Relaxed structures: Mg3Zn4O7

The Mg and Zn atoms of Mg3Zn4O7 were arranged in different patterns on the sites that they share. All patterns used one cell of 14 atoms with 7 of these sites, and the atoms and the lattice relaxed.

Mg3Zn4O7 (R3m), R3m order with 29% unlike pairs, relaxed in PBEsol (VASP):
{"group": "R3m", "cell": {"a": 3.231, "c": 55.118}, "sites": [["Mg", "3a", 0, 0, 0.1432], ["Mg", "3a", 0, 0, 0.2861], ["Mg", "3a", 0, 0, 0.5716], ["O", "3a", 0, 0, 0.1074], ["O", "3a", 0, 0, 0.2502], ["O", "3a", 0, 0, 0.3928], ["O", "3a", 0, 0, 0.5358], ["O", "3a", 0, 0, 0.6785], ["O", "3a", 0, 0, 0.821], ["O", "3a", 0, 0, 0.964], ["Zn", "3a", 0, 0, 0.4286], ["Zn", "3a", 0, 0, 0.7143], ["Zn", "3a", 0, 0, 0.8568], ["Zn", "3a", 0, 0, 0.9998]]}

Mg3Zn4O7 (R3m), R3m order with 29% unlike pairs, relaxed in PBE+D3 (SIESTA):
{"group": "R3m", "cell": {"a": 3.26, "c": 55.646}, "sites": [["Mg", "3a", 0, 0, 0.1432], ["Mg", "3a", 0, 0, 0.2862], ["Mg", "3a", 0, 0, 0.5717], ["O", "3a", 0, 0, 0.1073], ["O", "3a", 0, 0, 0.2502], ["O", "3a", 0, 0, 0.3927], ["O", "3a", 0, 0, 0.5358], ["O", "3a", 0, 0, 0.6785], ["O", "3a", 0, 0, 0.821], ["O", "3a", 0, 0, 0.9641], ["Zn", "3a", 0, 0, 0.4285], ["Zn", "3a", 0, 0, 0.7143], ["Zn", "3a", 0, 0, 0.8568], ["Zn", "3a", 0, 0, 0.9999]]}

Mg3Zn4O7 (R3m), R3m order with 43% unlike pairs, relaxed in PBEsol (VASP):
{"group": "R3m", "cell": {"a": 3.233, "c": 55.014}, "sites": [["Mg", "3a", 0, 0, 0.4283], ["Mg", "3a", 0, 0, 0.8568], ["Mg", "3a", 0, 0, 0.9998], ["O", "3a", 0, 0, 0.0357], ["O", "3a", 0, 0, 0.179], ["O", "3a", 0, 0, 0.3219], ["O", "3a", 0, 0, 0.4642], ["O", "3a", 0, 0, 0.6074], ["O", "3a", 0, 0, 0.7505], ["O", "3a", 0, 0, 0.8928], ["Zn", "3a", 0, 0, 0.1432], ["Zn", "3a", 0, 0, 0.2861], ["Zn", "3a", 0, 0, 0.5716], ["Zn", "3a", 0, 0, 0.7147]]}

Mg3Zn4O7 (R3m), R3m order with 43% unlike pairs, relaxed in PBE+D3 (SIESTA):
{"group": "R3m", "cell": {"a": 3.262, "c": 55.575}, "sites": [["Mg", "3a", 0, 0, 0.4283], ["Mg", "3a", 0, 0, 0.8569], ["Mg", "3a", 0, 0, 0.9997], ["O", "3a", 0, 0, 0.0357], ["O", "3a", 0, 0, 0.179], ["O", "3a", 0, 0, 0.3219], ["O", "3a", 0, 0, 0.4642], ["O", "3a", 0, 0, 0.6074], ["O", "3a", 0, 0, 0.7505], ["O", "3a", 0, 0, 0.8928], ["Zn", "3a", 0, 0, 0.1432], ["Zn", "3a", 0, 0, 0.286], ["Zn", "3a", 0, 0, 0.5716], ["Zn", "3a", 0, 0, 0.7147]]}

Mg3Zn4O7 (R3m), R3m order with 14% unlike pairs, relaxed in PBEsol (VASP):
{"group": "R3m", "cell": {"a": 3.23, "c": 55.222}, "sites": [["Mg", "3a", 0, 0, 0.1428], ["Mg", "3a", 0, 0, 0.5718], ["Mg", "3a", 0, 0, 0.8573], ["O", "3a", 0, 0, 0.107], ["O", "3a", 0, 0, 0.2497], ["O", "3a", 0, 0, 0.3925], ["O", "3a", 0, 0, 0.5359], ["O", "3a", 0, 0, 0.6783], ["O", "3a", 0, 0, 0.8214], ["O", "3a", 0, 0, 0.964], ["Zn", "3a", 0, 0, 0.2854], ["Zn", "3a", 0, 0, 0.4282], ["Zn", "3a", 0, 0, 0.714], ["Zn", "3a", 0, 0, 0.9998]]}

Mg3Zn4O7 (R3m), R3m order with 14% unlike pairs, relaxed in PBE+D3 (SIESTA):
{"group": "R3m", "cell": {"a": 3.258, "c": 55.734}, "sites": [["Mg", "3a", 0, 0, 0.1427], ["Mg", "3a", 0, 0, 0.4282], ["Mg", "3a", 0, 0, 0.8571], ["O", "3a", 0, 0, 0.0359], ["O", "3a", 0, 0, 0.1786], ["O", "3a", 0, 0, 0.3217], ["O", "3a", 0, 0, 0.464], ["O", "3a", 0, 0, 0.6075], ["O", "3a", 0, 0, 0.7502], ["O", "3a", 0, 0, 0.8929], ["Zn", "3a", 0, 0, 0.0001], ["Zn", "3a", 0, 0, 0.2859], ["Zn", "3a", 0, 0, 0.5718], ["Zn", "3a", 0, 0, 0.7145]]}
